Relaxed structures: Nb2N

In Nb2N, every Nb atom was replaced by Mo, Ta or W. Each began in the structure of Nb2N, and the atoms and the lattice relaxed within its symmetry.

W2N (P-31m), relaxed in PBEsol (Quantum ESPRESSO):
{"group": "P-31m", "cell": {"a": 5.129, "c": 4.789}, "sites": [["N", "1a", 0, 0, 0], ["N", "2d", "1/3", "2/3", 0.5], ["W", "6k", 0, 0.3254, 0.2493]]}

W2N (P-31m), held on the lattice of Nb2N, relaxed in PBEsol (Quantum ESPRESSO):
{"group": "P-31m", "cell": {"a": 5.262, "c": 4.944}, "sites": [["N", "1a", 0, 0, 0], ["N", "2d", "1/3", "2/3", 0.5], ["W", "6k", 0, 0.3211, 0.2533]]}
